Computed properties of NbWMoS6 (P3m1)

The starting structure is that of WS2 (R3m), with 1/3 of the W replaced by Nb and 1/3 of the W replaced by Mo in one ordered arrangement.

Method
The geometry is from r2SCAN+D3(BJ) (our DFT code, 500 eV cutoff) under symmetry constraints. Values from the hybrid HSE06+D3(BJ) (our DFT code) and rVV10 (our DFT code) follow a separate relaxation.

Computing times, on virtual CPUs of a shared AMD EPYC server
Method | k-points | One run
r2SCAN+D3(BJ) (our DFT code) | 12×12×2 | 72 s on 1 CPU
r2SCAN+D3(BJ) (VASP) | 12×12×2 | not given
rVV10 (our DFT code) | 12×12×2 | 45 s on 1 CPU
r2SCAN (our DFT code) | 12×12×2 | 43 s on 1 CPU
MS-B86bl (VASP) | 12×12×2 | not given
HSE06+D3(BJ) (our DFT code) | 11×11×2 | 83 s on 4 CPUs
PBEsol+DMFT (w2dynamics) | 12×12×2 | not given
One run is the wall time to compute the 9-atom cell from scratch, at fixed geometry with those k-points, plus any analysis of its bands, orbitals and charges, which differs between methods. DMFT's k-points and times are for primitive cells, which can have fewer atoms, and one run covers its bands and all the iterations of its loop.

The formation energy's elemental references include the S8 molecule. HSE06+D3(BJ) (our DFT code): In tests on layered crystals, this functional made a layer's own lattice about 1% too small, and put the layers about 3% too close. HSE06+D3(BJ) tends to make a metal's bands too wide and its moments too large, so a GGA is often nearer to measurement. The density of states is a broadened average over interpolated bands, and can be 20% or more from the value at the Fermi level itself.

Structure
The crystal is trigonal (P3m1). Its primitive cell in fractional coordinates:
a, b, c = 3.224, 3.224, 18.241 Å; α, β, γ = 90°, 90°, 120°
S 0 0 0.5786
S 0 0 0.7527
S 0.6667 0.3333 0.9151
S 0.6667 0.3333 0.0839
S 0.3333 0.6667 0.2487
S 0.3333 0.6667 0.4169
Nb 0.3333 0.6667 0.6657
Mo 0.6667 0.3333 0.3328
W 0 0 0.9996

Stability
At 0 K, rVV10 finds no imaginary vibration at the zone centre.

Properties
Property | r2SCAN+D3(BJ) | HSE06+D3(BJ) | rVV10
Formation energy (eV/atom) | −1.100 | −1.105 | −1.001
Volume per atom (Å³) | 18.25 | 16.94 | 18.88
Bulk modulus (GPa) | n/a | 74 | 58
Density of states at E_F (states/eV per atom) | 0.29 | 0.22 | 0.32
Shear modulus (GPa) | n/a | 54 | 35
Highest phonon at Γ (cm⁻¹) | n/a | 489 | 429

It has no band gap in r2SCAN+D3(BJ), and the states at the Fermi level are mainly Nb d and S p. It has none in HSE06+D3(BJ) either. Dynamical mean-field theory (PBEsol+DMFT in w2dynamics; U = 3.2 eV and J = 0.53 eV on Mo d; U = 3 eV and J = 0.48 eV on Nb d; a static U of 3 eV on S p) describes the paramagnet at 600 K. Such results depend on U and J, and some true Mott insulators stay metals. The paramagnet is a Fermi liquid. It has a mass enhancement of 1.1 and no large unscreened d moment.